Relaxed structures: NaTbS2

One point defect at a time was put into NaTbS2: S vacancy; Tb vacancy. The perfect cell has 28 atoms. Its lattice was held, and the atoms relaxed.

A neutral Tb vacancy in NaTbS2 (R-3m), 28-atom cell, spin-polarized, relaxed in PBEsol (our DFT code):
{"group": "R-3", "cell": {"a": 10.459, "c": 19.713}, "sites": [["Na", "3a", 0, 0, 0], ["Na", "18f", 0.0486, 0.2291, 0.6623], ["S", "6c", 0, 0, 0.2389], ["S", "18f", 0.0453, 0.2364, 0.9073], ["S", "18f", 0.0521, 0.2599, 0.4226], ["Tb", "18f", 0.0521, 0.2448, 0.167]]}

A neutral Tb vacancy in NaTbS2 (R-3m), 28-atom cell, spin-polarized, relaxed in r2SCAN (VASP):
{"group": "R-3", "cell": {"a": 10.561, "c": 19.799}, "sites": [["Na", "3a", 0, 0, 0], ["Na", "18f", 0.0483, 0.2296, 0.6624], ["S", "6c", 0, 0, 0.2399], ["S", "18f", 0.0457, 0.237, 0.9085], ["S", "18f", 0.0526, 0.257, 0.4222], ["Tb", "18f", 0.0512, 0.2442, 0.1666]]}
